Relaxed structures: Y4PtIn3

In Y4PtIn3, one Pt atom in 4 was replaced by Pd, Ag or Au. All runs used one cell of 32 atoms, in which the atoms and the lattice relaxed.

Y4PtIn3 (P4/mmm), relaxed in r2SCAN:
{"group": "P4/mmm", "cell": {"a": 3.552, "c": 15.956}, "sites": [["In", "1d", 0.5, 0.5, 0.5], ["In", "2h", 0.5, 0.5, 0.2389], ["Pt", "1c", 0.5, 0.5, 0], ["Y", "2g", 0, 0, 0.1049], ["Y", "2g", 0, 0, 0.3685]]}

Y4PtIn3 (P4/mmm), relaxed in PBEsol:
{"group": "P4/mmm", "cell": {"a": 3.524, "c": 15.628}, "sites": [["In", "1d", 0.5, 0.5, 0.5], ["In", "2h", 0.5, 0.5, 0.2393], ["Pt", "1c", 0.5, 0.5, 0], ["Y", "2g", 0, 0, 0.1058], ["Y", "2g", 0, 0, 0.3684]]}

Y4PtIn3 (P4/mmm), relaxed in HSE06:
{"group": "P4/mmm", "cell": {"a": 3.551, "c": 15.999}, "sites": [["In", "1d", 0.5, 0.5, 0.5], ["In", "2h", 0.5, 0.5, 0.2387], ["Pt", "1c", 0.5, 0.5, 0], ["Y", "2g", 0, 0, 0.1045], ["Y", "2g", 0, 0, 0.3686]]}

Y4PtIn3 (P4/mmm), relaxed in HISS:
{"group": "P4/mmm", "cell": {"a": 3.545, "c": 16.044}, "sites": [["In", "1d", 0.5, 0.5, 0.5], ["In", "2h", 0.5, 0.5, 0.2385], ["Pt", "1c", 0.5, 0.5, 0], ["Y", "2g", 0, 0, 0.1044], ["Y", "2g", 0, 0, 0.3688]]}

Pd substituting for Pt in Y4PtIn3 (P4/mmm), 1 in 4, relaxed in r2SCAN:
{"group": "I4/mmm", "cell": {"a": 7.093, "c": 32.021}, "sites": [["In", "4d", 0, 0.5, 0.25], ["In", "4e", 0, 0, 0.1199], ["In", "4e", 0, 0, 0.25], ["In", "4e", 0, 0, 0.3816], ["In", "8g", 0, 0.5, 0.1196], ["Pd", "2b", 0, 0, 0.5], ["Pt", "2a", 0, 0, 0], ["Pt", "4c", 0, 0.5, 0], ["Y", "16m", 0.2484, 0.2484, 0.0526], ["Y", "16m", 0.2494, 0.2494, 0.3157]]}

Pd substituting for Pt in Y4PtIn3 (P4/mmm), 1 in 4, relaxed in PBEsol:
{"group": "I4/mmm", "cell": {"a": 7.036, "c": 31.373}, "sites": [["In", "4d", 0, 0.5, 0.25], ["In", "4e", 0, 0, 0.1201], ["In", "4e", 0, 0, 0.25], ["In", "4e", 0, 0, 0.3814], ["In", "8g", 0, 0.5, 0.1198], ["Pd", "2b", 0, 0, 0.5], ["Pt", "2a", 0, 0, 0], ["Pt", "4c", 0, 0.5, 0], ["Y", "16m", 0.2485, 0.2485, 0.053], ["Y", "16m", 0.2494, 0.2494, 0.3158]]}

Pd substituting for Pt in Y4PtIn3 (P4/mmm), 1 in 4, relaxed in HSE06:
{"group": "I4/mmm", "cell": {"a": 7.09, "c": 32.105}, "sites": [["In", "4d", 0, 0.5, 0.25], ["In", "4e", 0, 0, 0.1183], ["In", "4e", 0, 0, 0.25], ["In", "4e", 0, 0, 0.3802], ["In", "8g", 0, 0.5, 0.1195], ["Pd", "2a", 0, 0, 0], ["Pt", "2b", 0, 0, 0.5], ["Pt", "4c", 0, 0.5, 0], ["Y", "16m", 0.2482, 0.2482, 0.4475], ["Y", "16m", 0.2494, 0.2494, 0.1843]]}

Ag substituting for Pt in Y4PtIn3 (P4/mmm), 1 in 4, relaxed in r2SCAN:
{"group": "I4/mmm", "cell": {"a": 7.124, "c": 31.951}, "sites": [["Ag", "2b", 0, 0, 0.5], ["In", "4d", 0, 0.5, 0.25], ["In", "4e", 0, 0, 0.121], ["In", "4e", 0, 0, 0.2498], ["In", "4e", 0, 0, 0.3822], ["In", "8g", 0, 0.5, 0.1199], ["Pt", "2a", 0, 0, 0], ["Pt", "4c", 0, 0.5, 0], ["Y", "16m", 0.245, 0.245, 0.0532], ["Y", "16m", 0.2486, 0.2486, 0.3155]]}

Ag substituting for Pt in Y4PtIn3 (P4/mmm), 1 in 4, relaxed in PBEsol:
{"group": "I4/mmm", "cell": {"a": 7.052, "c": 31.415}, "sites": [["Ag", "2b", 0, 0, 0.5], ["In", "4d", 0, 0.5, 0.25], ["In", "4e", 0, 0, 0.1212], ["In", "4e", 0, 0, 0.2497], ["In", "4e", 0, 0, 0.382], ["In", "8g", 0, 0.5, 0.1201], ["Pt", "2a", 0, 0, 0], ["Pt", "4c", 0, 0.5, 0], ["Y", "16m", 0.245, 0.245, 0.0535], ["Y", "16m", 0.2485, 0.2485, 0.3155]]}

Ag substituting for Pt in Y4PtIn3 (P4/mmm), 1 in 4, relaxed in HSE06:
{"group": "I4/mmm", "cell": {"a": 7.122, "c": 32.027}, "sites": [["Ag", "2b", 0, 0, 0.5], ["In", "4d", 0, 0.5, 0.25], ["In", "4e", 0, 0, 0.121], ["In", "4e", 0, 0, 0.2499], ["In", "4e", 0, 0, 0.3822], ["In", "8g", 0, 0.5, 0.1198], ["Pt", "2a", 0, 0, 0], ["Pt", "4c", 0, 0.5, 0], ["Y", "16m", 0.2446, 0.2446, 0.0531], ["Y", "16m", 0.2485, 0.2485, 0.3155]]}

Au substituting for Pt in Y4PtIn3 (P4/mmm), 1 in 4, relaxed in r2SCAN:
{"group": "I4/mmm", "cell": {"a": 7.13, "c": 31.878}, "sites": [["Au", "2b", 0, 0, 0.5], ["In", "4d", 0, 0.5, 0.25], ["In", "4e", 0, 0, 0.1204], ["In", "4e", 0, 0, 0.2498], ["In", "4e", 0, 0, 0.3811], ["In", "8g", 0, 0.5, 0.1198], ["Pt", "2a", 0, 0, 0], ["Pt", "4c", 0, 0.5, 0], ["Y", "16m", 0.2468, 0.2468, 0.0529], ["Y", "16m", 0.2491, 0.2491, 0.3156]]}

Au substituting for Pt in Y4PtIn3 (P4/mmm), 1 in 4, relaxed in PBEsol:
{"group": "I4/mmm", "cell": {"a": 7.065, "c": 31.299}, "sites": [["Au", "2a", 0, 0, 0], ["In", "4d", 0, 0.5, 0.25], ["In", "4e", 0, 0, 0.119], ["In", "4e", 0, 0, 0.2502], ["In", "4e", 0, 0, 0.3793], ["In", "8g", 0, 0.5, 0.12], ["Pt", "2b", 0, 0, 0.5], ["Pt", "4c", 0, 0.5, 0], ["Y", "16m", 0.2467, 0.2467, 0.4467], ["Y", "16m", 0.249, 0.249, 0.1844]]}

Au substituting for Pt in Y4PtIn3 (P4/mmm), 1 in 4, relaxed in HSE06:
{"group": "I4/mmm", "cell": {"a": 7.127, "c": 31.961}, "sites": [["Au", "2a", 0, 0, 0], ["In", "4d", 0, 0.5, 0.25], ["In", "4e", 0, 0, 0.1188], ["In", "4e", 0, 0, 0.2501], ["In", "4e", 0, 0, 0.3797], ["In", "8g", 0, 0.5, 0.1197], ["Pt", "2b", 0, 0, 0.5], ["Pt", "4c", 0, 0.5, 0], ["Y", "16m", 0.2466, 0.2466, 0.4472], ["Y", "16m", 0.2491, 0.2491, 0.1844]]}

Au substituting for Pt in Y4PtIn3 (P4/mmm), 1 in 4, relaxed in HISS:
{"group": "I4/mmm", "cell": {"a": 7.112, "c": 32.084}, "sites": [["Au", "2b", 0, 0, 0.5], ["In", "4d", 0, 0.5, 0.25], ["In", "4e", 0, 0, 0.1202], ["In", "4e", 0, 0, 0.2499], ["In", "4e", 0, 0, 0.3813], ["In", "8g", 0, 0.5, 0.1196], ["Pt", "2a", 0, 0, 0], ["Pt", "4c", 0, 0.5, 0], ["Y", "16m", 0.2466, 0.2466, 0.0527], ["Y", "16m", 0.2492, 0.2492, 0.3155]]}
